Relaxed structures: InGaAl2Sb4

Films of InGaAl2Sb4 with (11-20) faces were cut to different thicknesses. Each has the bulk's composition, and bare surfaces. The in-plane lattice was held at the bulk's, and all atoms relaxed.

The (11-20) surface of InGaAl2Sb4 (R3m), 4.4 Å film, relaxed in PBEsol (VASP):
16
Lattice="14.6434 0 0 -1.3305 7.5287 0 0 0 15.207" pbc="T T F"
Sb 11.559 3.514 6.051
Sb 0.79 1.591 6.245
Sb 7.326 5.472 6.226
Sb 3.387 7.271 6.285
Ga 3.198 1.635 7.327
Al 13.913 3.515 7.293
In 9.931 5.43 7.315
Al 5.81 7.332 7.385
Al 6.475 3.568 7.822
In 10.597 1.666 7.892
Ga 2.533 5.4 7.88
Al 13.248 7.28 7.914
Sb 4.052 3.507 8.922
Sb 7.992 1.707 8.981
Sb 0.125 5.356 8.962
Sb 10.893 7.278 9.156

The (11-20) surface of InGaAl2Sb4 (R3m), 6.6 Å film, relaxed in PBEsol (VASP):
24
Lattice="14.6434 0 0 -1.3305 7.5287 0 0 0 17.4141" pbc="T T F"
Sb 11.448 3.216 6.092
Sb 0.696 1.391 6.269
Sb 7.154 5.146 6.262
Sb 3.256 7.029 6.308
In 9.899 5.426 6.849
Ga 3.21 1.648 7.011
Al 13.926 3.532 6.995
Al 5.802 7.299 7.039
Al 0.232 0.317 8.707
Sb 8.003 1.679 8.707
In 10.836 2.211 8.707
Sb 4.061 3.51 8.707
Al 6.705 4.082 8.707
Sb 0.121 5.41 8.707
Ga 2.782 5.888 8.707
Sb 10.907 7.284 8.707
Ga 3.21 1.648 10.403
Al 13.926 3.532 10.42
Al 5.802 7.299 10.375
In 9.899 5.426 10.565
Sb 0.696 1.391 11.145
Sb 3.256 7.029 11.106
Sb 7.154 5.146 11.152
Sb 11.448 3.216 11.322

The (11-20) surface of InGaAl2Sb4 (R3m), 8.8 Å film, relaxed in PBEsol (VASP):
32
Lattice="14.6434 0 0 -1.3305 7.5287 0 0 0 19.6211" pbc="T T F"
Sb 11.474 3.251 5.97
Sb 7.148 5.142 6.238
Sb 0.712 1.403 6.26
Sb 3.243 7.025 6.312
In 9.873 5.333 6.958
Ga 3.191 1.598 7.142
Al 13.886 3.473 7.079
Al 5.755 7.215 7.162
In 10.757 2.067 8.447
Al 0.156 0.185 8.583
Al 6.672 3.96 8.595
Ga 2.716 5.776 8.615
Sb 7.967 1.592 8.783
Sb 4.034 3.446 8.815
Sb 0.084 5.329 8.788
Sb 10.848 7.198 8.791
Sb 0.749 1.565 10.833
Sb 11.513 3.434 10.83
Sb 7.302 5.356 10.838
Sb 3.369 7.21 10.806
Al 7.338 0.195 11.026
Ga 3.381 2.012 11.006
Al -0.509 3.949 11.038
In 10.092 5.831 11.174
Al 6.421 3.451 12.459
Ga 2.526 5.362 12.479
Al 13.221 7.238 12.543
In 10.538 1.569 12.664
Sb 3.908 3.261 13.309
Sb 7.813 1.378 13.383
Sb 0.047 5.167 13.362
Sb 10.809 7.016 13.651

The (11-20) surface of InGaAl2Sb4 (R3m), 11.0 Å film, relaxed in PBEsol (VASP):
40
Lattice="14.6434 0 0 -1.3305 7.5287 0 0 0 21.8282" pbc="T T F"
Sb 11.456 3.179 6
Sb 0.692 1.364 6.294
Sb 7.108 5.086 6.274
Sb 3.216 6.985 6.363
In 9.852 5.292 6.87
Ga 3.172 1.576 7.135
Al 13.878 3.455 7.061
Al 5.741 7.19 7.144
In 10.752 2.056 8.519
Al 0.164 0.169 8.639
Sb 10.854 7.189 8.632
Sb 7.961 1.579 8.729
Al 6.65 3.933 8.652
Sb 0.091 5.32 8.741
Ga 2.722 5.77 8.695
Sb 4.021 3.432 8.781
Al 7.328 0.134 10.914
Sb 0.732 1.505 10.914
Ga 3.36 1.961 10.914
Sb 11.473 3.38 10.914
Al -0.548 3.882 10.914
Sb 7.251 5.277 10.914
In 10.034 5.783 10.914
Sb 3.343 7.149 10.914
Sb 4.021 3.432 13.047
Sb 7.961 1.579 13.099
Sb 0.091 5.32 13.087
Ga 2.722 5.77 13.133
Al 0.164 0.169 13.189
Al 6.65 3.933 13.176
Sb 10.854 7.189 13.196
In 10.752 2.056 13.309
Ga 3.172 1.576 14.693
Al 5.741 7.19 14.684
Al 13.878 3.455 14.768
In 9.852 5.292 14.958
Sb 0.692 1.364 15.534
Sb 3.216 6.985 15.465
Sb 7.108 5.086 15.554
Sb 11.456 3.179 15.828
